Relaxed structures: SnGeTe2

Biaxial strain was applied to SnGeTe2 in the (0001) plane. Positive strain is tensile. Indices refer to the conventional cell of the ordered crystal (R-3m). On the cubic axes of the simpler crystal in which Ge and Sn aren't told apart, (0001) is of the type {111}. The atoms and the rest of the lattice relaxed, so that the only stress is the imposed one.

SnGeTe2 (R-3m), -0.8% biaxial strain in the (0001) plane, relaxed in r2SCAN (VASP):
{"group": "R-3m", "cell": {"a": 4.323, "c": 21.576}, "sites": [["Ge", "3b", 0, 0, 0.5], ["Sn", "3a", 0, 0, 0], ["Te", "6c", 0, 0, 0.2442]]}

SnGeTe2 (R-3m), -0.8% biaxial strain in the (0001) plane, relaxed in PBEsol (VASP):
{"group": "R-3m", "cell": {"a": 4.27, "c": 21.351}, "sites": [["Ge", "3b", 0, 0, 0.5], ["Sn", "3a", 0, 0, 0], ["Te", "6c", 0, 0, 0.2438]]}

SnGeTe2 (R-3m), -0.8% biaxial strain in the (0001) plane, relaxed in LDA (CP2K):
{"group": "R-3m", "cell": {"a": 4.253, "c": 21.229}, "sites": [["Ge", "3b", 0, 0, 0.5], ["Sn", "3a", 0, 0, 0], ["Te", "6c", 0, 0, 0.2443]]}

SnGeTe2 (R-3m), +0.8% biaxial strain in the (0001) plane, relaxed in r2SCAN (VASP):
{"group": "R-3m", "cell": {"a": 4.393, "c": 21.294}, "sites": [["Ge", "3b", 0, 0, 0.5], ["Sn", "3a", 0, 0, 0], ["Te", "6c", 0, 0, 0.2443]]}

SnGeTe2 (R-3m), +0.8% biaxial strain in the (0001) plane, relaxed in PBEsol (VASP):
{"group": "R-3m", "cell": {"a": 4.339, "c": 21.033}, "sites": [["Ge", "3b", 0, 0, 0.5], ["Sn", "3a", 0, 0, 0], ["Te", "6c", 0, 0, 0.2439]]}

SnGeTe2 (R-3m), +0.8% biaxial strain in the (0001) plane, relaxed in LDA (CP2K):
{"group": "R-3m", "cell": {"a": 4.322, "c": 20.925}, "sites": [["Ge", "3b", 0, 0, 0.5], ["Sn", "3a", 0, 0, 0], ["Te", "6c", 0, 0, 0.2444]]}

SnGeTe2 (R-3m), +1.6% biaxial strain in the (0001) plane, relaxed in r2SCAN (VASP):
{"group": "R-3m", "cell": {"a": 4.428, "c": 21.154}, "sites": [["Ge", "3b", 0, 0, 0.5], ["Sn", "3a", 0, 0, 0], ["Te", "6c", 0, 0, 0.2444]]}

SnGeTe2 (R-3m), +1.6% biaxial strain in the (0001) plane, relaxed in PBEsol (VASP):
{"group": "R-3m", "cell": {"a": 4.373, "c": 20.882}, "sites": [["Ge", "3b", 0, 0, 0.5], ["Sn", "3a", 0, 0, 0], ["Te", "6c", 0, 0, 0.2439]]}

SnGeTe2 (R-3m), +1.6% biaxial strain in the (0001) plane, relaxed in LDA (CP2K):
{"group": "R-3m", "cell": {"a": 4.356, "c": 20.782}, "sites": [["Ge", "3b", 0, 0, 0.5], ["Sn", "3a", 0, 0, 0], ["Te", "6c", 0, 0, 0.2445]]}

SnGeTe2 (R-3m), +1.6% biaxial strain in the (0001) plane, other dimensions held, relaxed in r2SCAN (VASP):
{"group": "R-3m", "cell": {"a": 4.428, "c": 21.434}, "sites": [["Ge", "3b", 0, 0, 0.5], ["Sn", "3a", 0, 0, 0], ["Te", "6c", 0, 0, 0.2443]]}

SnGeTe2 (R-3m), +1.6% biaxial strain in the (0001) plane, other dimensions held, relaxed in PBEsol (VASP):
{"group": "R-3m", "cell": {"a": 4.373, "c": 21.188}, "sites": [["Ge", "3b", 0, 0, 0.5], ["Sn", "3a", 0, 0, 0], ["Te", "6c", 0, 0, 0.2439]]}

SnGeTe2 (R-3m), +1.6% biaxial strain in the (0001) plane, other dimensions held, relaxed in LDA (CP2K):
{"group": "R-3m", "cell": {"a": 4.356, "c": 21.068}, "sites": [["Ge", "3b", 0, 0, 0.5], ["Sn", "3a", 0, 0, 0], ["Te", "6c", 0, 0, 0.2444]]}
